Relaxed structures: Na2O

In Na2O, a fraction x of the O atoms was replaced by Se. Every composition used one cell of 12 atoms with 4 of these sites, and the atoms and the lattice relaxed.

Na8SeO3 (Pm-3m), unstable to distortion according to a learned potential, relaxed in LDA (Quantum ESPRESSO):
{"group": "Pm-3m", "cell": {"a": 5.765}, "sites": [["Na", "8g", 0.2661, 0.2661, 0.2661], ["O", "3c", 0, 0.5, 0.5], ["Se", "1a", 0, 0, 0]]}

Na8Se3O (Pm-3m), unstable to distortion according to a learned potential, relaxed in PBEsol (VASP):
{"group": "Pm-3m", "cell": {"a": 6.489}, "sites": [["Na", "8g", 0.267, 0.267, 0.267], ["O", "1b", 0.5, 0.5, 0.5], ["Se", "3d", 0, 0, 0.5]]}

Na8Se3O (Pm-3m), unstable to distortion according to a learned potential, relaxed in LDA (Quantum ESPRESSO):
{"group": "Pm-3m", "cell": {"a": 6.362}, "sites": [["Na", "8g", 0.2681, 0.2681, 0.2681], ["O", "1b", 0.5, 0.5, 0.5], ["Se", "3d", 0, 0, 0.5]]}
